Relaxed structures: CuInSn

In CuInSn, every In atom was replaced by Sb or Au. Each began in the structure of CuInSn, and the atoms and the lattice relaxed within its symmetry.

CuInSn (F-43m), relaxed in r2SCAN-L (VASP):
{"group": "F-43m", "cell": {"a": 6.39}, "sites": [["Cu", "4a", 0, 0, 0], ["In", "4c", 0.25, 0.25, 0.25], ["Sn", "4d", 0.25, 0.25, 0.75]]}

CuSbSn (F-43m), relaxed in r2SCAN-L (VASP):
{"group": "F-43m", "cell": {"a": 6.551}, "sites": [["Cu", "4a", 0, 0, 0], ["Sb", "4c", 0.25, 0.25, 0.25], ["Sn", "4d", 0.25, 0.25, 0.75]]}

CuAuSn (F-43m), relaxed in LDA (Quantum ESPRESSO):
{"group": "F-43m", "cell": {"a": 6.003}, "sites": [["Au", "4c", 0.25, 0.25, 0.25], ["Cu", "4a", 0, 0, 0], ["Sn", "4d", 0.25, 0.25, 0.75]]}

CuAuSn (F-43m), relaxed in r2SCAN-L (VASP):
{"group": "F-43m", "cell": {"a": 6.164}, "sites": [["Au", "4c", 0.25, 0.25, 0.25], ["Cu", "4a", 0, 0, 0], ["Sn", "4d", 0.25, 0.25, 0.75]]}

CuAuSn (F-43m), held on the lattice of CuInSn, relaxed in r2SCAN (VASP):
{"group": "F-43m", "cell": {"a": 6.353}, "sites": [["Au", "4c", 0.25, 0.25, 0.25], ["Cu", "4a", 0, 0, 0], ["Sn", "4d", 0.25, 0.25, 0.75]]}

CuAuSn (F-43m), held on the lattice of CuInSn, relaxed in PBEsol (VASP):
{"group": "F-43m", "cell": {"a": 6.317}, "sites": [["Au", "4c", 0.25, 0.25, 0.25], ["Cu", "4a", 0, 0, 0], ["Sn", "4d", 0.25, 0.25, 0.75]]}

CuAuSn (F-43m), held on the lattice of CuInSn, relaxed in LDA (Quantum ESPRESSO):
{"group": "F-43m", "cell": {"a": 6.232}, "sites": [["Au", "4c", 0.25, 0.25, 0.25], ["Cu", "4a", 0, 0, 0], ["Sn", "4d", 0.25, 0.25, 0.75]]}

CuAuSn (F-43m), held on the lattice of CuInSn, relaxed in r2SCAN-L (VASP):
{"group": "F-43m", "cell": {"a": 6.392}, "sites": [["Au", "4c", 0.25, 0.25, 0.25], ["Cu", "4a", 0, 0, 0], ["Sn", "4d", 0.25, 0.25, 0.75]]}
